Relaxed structures: CuO

Films of CuO with (101) faces were cut to different thicknesses. Each has the bulk's composition, and bare surfaces. The in-plane lattice was held at the bulk's, and all atoms relaxed.

The (101) surface of CuO (P42/mmc), 12.8 Å film, relaxed in PBE:
20
Lattice="5.9351 0 0 0 2.949 0 0 0 24.5165" pbc="T T F"
O 0.418 1.475 6.618
Cu 1.529 0 7.107
Cu 4.601 1.475 7.182
O 2.742 1.475 7.643
O 4.884 1.475 9.226
Cu 3.029 1.475 9.661
Cu 0.053 0 9.792
O 1.21 1.475 10.327
O 3.378 1.475 11.634
Cu 4.507 0 12.258
Cu 1.539 1.475 12.258
O 5.635 1.475 12.883
O 1.869 1.475 14.19
Cu 3.025 0 14.724
Cu 0.049 1.475 14.856
O 4.13 1.475 15.29
O 0.337 1.475 16.874
Cu 4.413 1.475 17.334
Cu 1.55 0 17.41
O 2.66 1.475 17.898
